Relaxed structures: Ta3W4Cr

In Ta3W4Cr, one W atom in 16 (14-fold site) was replaced by V or Mo. All runs used one cell of 32 atoms, in which the atoms and the lattice relaxed.

Ta3W4Cr (P4/mmm), relaxed in r2SCAN+SOC:
{"group": "P4/mmm", "cell": {"a": 3.173, "c": 12.742}, "sites": [["Cr", "1b", 0, 0, 0.5], ["Ta", "1a", 0, 0, 0], ["Ta", "2g", 0, 0, 0.2557], ["W", "2h", 0.5, 0.5, 0.129], ["W", "2h", 0.5, 0.5, 0.3861]]}

Ta3W4Cr (P4/mmm), relaxed in HSE06:
{"group": "P4/mmm", "cell": {"a": 3.167, "c": 12.742}, "sites": [["Cr", "1b", 0, 0, 0.5], ["Ta", "1a", 0, 0, 0], ["Ta", "2g", 0, 0, 0.2552], ["W", "2h", 0.5, 0.5, 0.129], ["W", "2h", 0.5, 0.5, 0.3872]]}

Ta3W4Cr (P4/mmm), relaxed in HISS:
{"group": "P4/mmm", "cell": {"a": 3.161, "c": 12.754}, "sites": [["Cr", "1b", 0, 0, 0.5], ["Ta", "1a", 0, 0, 0], ["Ta", "2g", 0, 0, 0.2548], ["W", "2h", 0.5, 0.5, 0.129], ["W", "2h", 0.5, 0.5, 0.388]]}

V substituting for W (14-fold site) in Ta3W4Cr (P4/mmm), 1 in 16, relaxed in r2SCAN:
{"group": "I4mm", "cell": {"a": 6.335, "c": 25.464}, "sites": [["Cr", "8c", 0.2491, 0.2491, 0.4998], ["Ta", "8c", 0.249, 0.249, 0.3783], ["Ta", "8c", 0.2499, 0.2499, 0.622], ["Ta", "8c", 0.2499, 0.2499, 0.7501], ["V", "2a", 0, 0, 0.4433], ["W", "2a", 0, 0, 0.0566], ["W", "2a", 0, 0, 0.1855], ["W", "2a", 0, 0, 0.3148], ["W", "2a", 0, 0, 0.556], ["W", "2a", 0, 0, 0.6854], ["W", "2a", 0, 0, 0.8148], ["W", "2a", 0, 0, 0.9429], ["W", "4b", 0, 0.5, 0.0568], ["W", "4b", 0, 0.5, 0.1855], ["W", "4b", 0, 0.5, 0.3147], ["W", "4b", 0, 0.5, 0.4429]]}

V substituting for W (14-fold site) in Ta3W4Cr (P4/mmm), 1 in 16, relaxed in PBEsol:
{"group": "I4mm", "cell": {"a": 6.301, "c": 25.317}, "sites": [["Cr", "8c", 0.2488, 0.2488, 0.4997], ["Ta", "8c", 0.2489, 0.2489, 0.3785], ["Ta", "8c", 0.2499, 0.2499, 0.6219], ["Ta", "8c", 0.2499, 0.2499, 0.7501], ["V", "2a", 0, 0, 0.443], ["W", "2a", 0, 0, 0.0568], ["W", "2a", 0, 0, 0.1855], ["W", "2a", 0, 0, 0.3148], ["W", "2a", 0, 0, 0.5561], ["W", "2a", 0, 0, 0.6854], ["W", "2a", 0, 0, 0.8149], ["W", "2a", 0, 0, 0.9428], ["W", "4b", 0, 0.5, 0.057], ["W", "4b", 0, 0.5, 0.1855], ["W", "4b", 0, 0.5, 0.3147], ["W", "4b", 0, 0.5, 0.4427]]}

V substituting for W (14-fold site) in Ta3W4Cr (P4/mmm), 1 in 16, relaxed in r2SCAN+SOC:
{"group": "I4mm", "cell": {"a": 6.335, "c": 25.471}, "sites": [["Cr", "8c", 0.2491, 0.2491, 0.4998], ["Ta", "8c", 0.249, 0.249, 0.3783], ["Ta", "8c", 0.2499, 0.2499, 0.622], ["Ta", "8c", 0.2499, 0.2499, 0.7501], ["V", "2a", 0, 0, 0.4434], ["W", "2a", 0, 0, 0.0565], ["W", "2a", 0, 0, 0.1855], ["W", "2a", 0, 0, 0.3147], ["W", "2a", 0, 0, 0.556], ["W", "2a", 0, 0, 0.6854], ["W", "2a", 0, 0, 0.8148], ["W", "2a", 0, 0, 0.943], ["W", "4b", 0, 0.5, 0.0568], ["W", "4b", 0, 0.5, 0.1855], ["W", "4b", 0, 0.5, 0.3147], ["W", "4b", 0, 0.5, 0.443]]}

V substituting for W (14-fold site) in Ta3W4Cr (P4/mmm), 1 in 16, relaxed in HSE06:
{"group": "I4mm", "cell": {"a": 6.32, "c": 25.483}, "sites": [["Cr", "8c", 0.249, 0.249, 0.4997], ["Ta", "8c", 0.2487, 0.2487, 0.3781], ["Ta", "8c", 0.2499, 0.2499, 0.7501], ["Ta", "8c", 0.2499, 0.2499, 0.6223], ["V", "2a", 0, 0, 0.4441], ["W", "2a", 0, 0, 0.056], ["W", "2a", 0, 0, 0.1855], ["W", "2a", 0, 0, 0.3147], ["W", "2a", 0, 0, 0.5554], ["W", "2a", 0, 0, 0.6854], ["W", "2a", 0, 0, 0.8148], ["W", "2a", 0, 0, 0.9435], ["W", "4b", 0, 0.5, 0.0562], ["W", "4b", 0, 0.5, 0.1855], ["W", "4b", 0, 0.5, 0.3147], ["W", "4b", 0, 0.5, 0.4435]]}

Mo substituting for W (14-fold site) in Ta3W4Cr (P4/mmm), 1 in 16, relaxed in r2SCAN:
{"group": "I4mm", "cell": {"a": 6.347, "c": 25.465}, "sites": [["Cr", "8c", 0.2499, 0.2499, 0], ["Mo", "2a", 0, 0, 0.4426], ["Ta", "8c", 0.2496, 0.2496, 0.378], ["Ta", "8c", 0.2499, 0.2499, 0.6221], ["Ta", "8c", 0.2499, 0.2499, 0.75], ["W", "2a", 0, 0, 0.057], ["W", "2a", 0, 0, 0.1855], ["W", "2a", 0, 0, 0.3142], ["W", "2a", 0, 0, 0.557], ["W", "2a", 0, 0, 0.6856], ["W", "2a", 0, 0, 0.8147], ["W", "2a", 0, 0, 0.943], ["W", "4b", 0, 0.5, 0.0569], ["W", "4b", 0, 0.5, 0.1855], ["W", "4b", 0, 0.5, 0.3146], ["W", "4b", 0, 0.5, 0.4431]]}

Mo substituting for W (14-fold site) in Ta3W4Cr (P4/mmm), 1 in 16, relaxed in PBEsol:
{"group": "I4mm", "cell": {"a": 6.311, "c": 25.331}, "sites": [["Cr", "8c", 0.2499, 0.2499, 0.9999], ["Mo", "2a", 0, 0, 0.4424], ["Ta", "8c", 0.2496, 0.2496, 0.3781], ["Ta", "8c", 0.2499, 0.2499, 0.622], ["Ta", "8c", 0.2499, 0.2499, 0.75], ["W", "2a", 0, 0, 0.0571], ["W", "2a", 0, 0, 0.1855], ["W", "2a", 0, 0, 0.3143], ["W", "2a", 0, 0, 0.5571], ["W", "2a", 0, 0, 0.6855], ["W", "2a", 0, 0, 0.8147], ["W", "2a", 0, 0, 0.9428], ["W", "4b", 0, 0.5, 0.0571], ["W", "4b", 0, 0.5, 0.1855], ["W", "4b", 0, 0.5, 0.3146], ["W", "4b", 0, 0.5, 0.4429]]}

Mo substituting for W (14-fold site) in Ta3W4Cr (P4/mmm), 1 in 16, relaxed in r2SCAN+SOC:
{"group": "I4mm", "cell": {"a": 6.347, "c": 25.473}, "sites": [["Cr", "8c", 0.2499, 0.2499, 0], ["Mo", "2a", 0, 0, 0.4425], ["Ta", "8c", 0.2496, 0.2496, 0.378], ["Ta", "8c", 0.2499, 0.2499, 0.6221], ["Ta", "8c", 0.2499, 0.2499, 0.75], ["W", "2a", 0, 0, 0.057], ["W", "2a", 0, 0, 0.1855], ["W", "2a", 0, 0, 0.3142], ["W", "2a", 0, 0, 0.557], ["W", "2a", 0, 0, 0.6856], ["W", "2a", 0, 0, 0.8147], ["W", "2a", 0, 0, 0.943], ["W", "4b", 0, 0.5, 0.0569], ["W", "4b", 0, 0.5, 0.1855], ["W", "4b", 0, 0.5, 0.3146], ["W", "4b", 0, 0.5, 0.4432]]}

Mo substituting for W (14-fold site) in Ta3W4Cr (P4/mmm), 1 in 16, relaxed in HSE06:
{"group": "I4mm", "cell": {"a": 6.335, "c": 25.464}, "sites": [["Cr", "8c", 0.25, 0.25, 0.4999], ["Mo", "2a", 0, 0, 0.443], ["Ta", "8c", 0.2494, 0.2494, 0.3778], ["Ta", "8c", 0.2499, 0.2499, 0.6223], ["Ta", "8c", 0.2499, 0.2499, 0.75], ["W", "2a", 0, 0, 0.0564], ["W", "2a", 0, 0, 0.1855], ["W", "2a", 0, 0, 0.3142], ["W", "2a", 0, 0, 0.5564], ["W", "2a", 0, 0, 0.6855], ["W", "2a", 0, 0, 0.8147], ["W", "2a", 0, 0, 0.9436], ["W", "4b", 0, 0.5, 0.0563], ["W", "4b", 0, 0.5, 0.1855], ["W", "4b", 0, 0.5, 0.3147], ["W", "4b", 0, 0.5, 0.4438]]}

Mo substituting for W (14-fold site) in Ta3W4Cr (P4/mmm), 1 in 16, relaxed in HISS:
{"group": "I4mm", "cell": {"a": 6.322, "c": 25.481}, "sites": [["Cr", "8c", 0.2499, 0.2499, 0.4999], ["Mo", "2a", 0, 0, 0.4433], ["Ta", "8c", 0.2493, 0.2493, 0.3776], ["Ta", "8c", 0.2499, 0.2499, 0.75], ["Ta", "8c", 0.2499, 0.2499, 0.6225], ["W", "2a", 0, 0, 0.056], ["W", "2a", 0, 0, 0.1855], ["W", "2a", 0, 0, 0.3141], ["W", "2a", 0, 0, 0.556], ["W", "2a", 0, 0, 0.6856], ["W", "2a", 0, 0, 0.8148], ["W", "2a", 0, 0, 0.944], ["W", "4b", 0, 0.5, 0.0558], ["W", "4b", 0, 0.5, 0.1855], ["W", "4b", 0, 0.5, 0.3146], ["W", "4b", 0, 0.5, 0.4442]]}
